Relaxed structures: Mn5Fe

Films of Mn5Fe were cut with (010) or (100) faces. Each has the bulk's composition, and bare surfaces. The in-plane lattice was held at the bulk's, and all atoms relaxed.

The (010) surface of Mn5Fe (Cmmm), 10.6 Å film, spin-polarized, relaxed in PBEsol (doubtful):
12
Lattice="3.4361 0 0 0 3.4926 0 0 0 21.7566" pbc="T T F"
Mn 0 0 6.532
Mn 1.718 1.746 6.561
Fe 1.718 0 8.25
Mn 0 1.746 8.228
Mn 0 0 9.976
Mn 1.718 1.746 9.956
Mn 1.718 0 11.801
Mn 0 1.746 11.781
Mn 0 0 13.529
Fe 1.718 1.746 13.507
Mn 1.718 0 15.196
Mn 0 1.746 15.225

The (100) surface of Mn5Fe (Cmmm), 10.5 Å film, spin-polarized, relaxed in PBEsol (doubtful):
36
Lattice="10.5712 0 0 0 3.4361 0 0 0 21.7299" pbc="T T F"
Mn 1.528 0 6.401
Mn 9.043 0 6.401
Mn 5.286 0 6.485
Mn 3.527 1.718 6.564
Mn 7.044 1.718 6.564
Fe 0 1.718 6.655
Mn 3.459 0 8.227
Mn 7.112 0 8.227
Fe 5.286 1.718 8.246
Mn 0 0 8.346
Mn 1.678 1.718 8.293
Mn 8.893 1.718 8.293
Mn 1.746 0 10.011
Mn 5.286 0 9.962
Mn 8.825 0 10.011
Fe 0 1.718 10.041
Mn 3.558 1.718 9.969
Mn 7.013 1.718 9.969
Mn 3.54 0 11.719
Mn 7.032 0 11.719
Fe 5.286 1.718 11.689
Mn 0 0 11.768
Mn 1.728 1.718 11.761
Mn 8.844 1.718 11.761
Mn 5.286 0 13.384
Mn 3.607 1.718 13.437
Mn 6.964 1.718 13.437
Mn 1.827 0 13.503
Mn 8.745 0 13.503
Fe 0 1.718 13.484
Fe 5.286 1.718 15.075
Mn 0 0 15.245
Mn 1.759 1.718 15.166
Mn 8.813 1.718 15.166
Mn 3.758 0 15.329
Mn 6.814 0 15.329
